Relaxed structures: HfSc3N4

In HfSc3N4, one N atom in 16 (next to 2 Hf and 4 Sc) was replaced by C or O. All runs used one cell of 32 atoms, in which the atoms and the lattice relaxed.

C substituting for N (next to 2 Hf and 4 Sc) in HfSc3N4 (Pm-3m), 1 in 16, relaxed in PBE:
{"group": "I4/mmm", "cell": {"a": 9.045, "c": 9.047}, "sites": [["C", "2a", 0, 0, 0], ["Hf", "4d", 0, 0.5, 0.25], ["Hf", "4e", 0, 0, 0.248], ["N", "2b", 0, 0, 0.5], ["N", "4c", 0, 0.5, 0], ["N", "8h", 0.2484, 0.2484, 0.5], ["N", "16n", 0, 0.2512, 0.2508], ["Sc", "8f", 0.25, 0.25, 0.25], ["Sc", "8i", 0, 0.2501, 0], ["Sc", "8j", 0, 0.2492, 0.5]]}

O substituting for N (next to 2 Hf and 4 Sc) in HfSc3N4 (Pm-3m), 1 in 16, relaxed in PBE:
{"group": "I4/mmm", "cell": {"a": 9.017, "c": 9.035}, "sites": [["Hf", "4d", 0, 0.5, 0.25], ["Hf", "4e", 0, 0, 0.259], ["N", "2b", 0, 0, 0.5], ["N", "4c", 0, 0.5, 0], ["N", "8h", 0.2484, 0.2484, 0], ["N", "16n", 0, 0.2488, 0.2492], ["O", "2a", 0, 0, 0], ["Sc", "8f", 0.25, 0.25, 0.25], ["Sc", "8i", 0, 0.2537, 0], ["Sc", "8j", 0, 0.2518, 0.5]]}
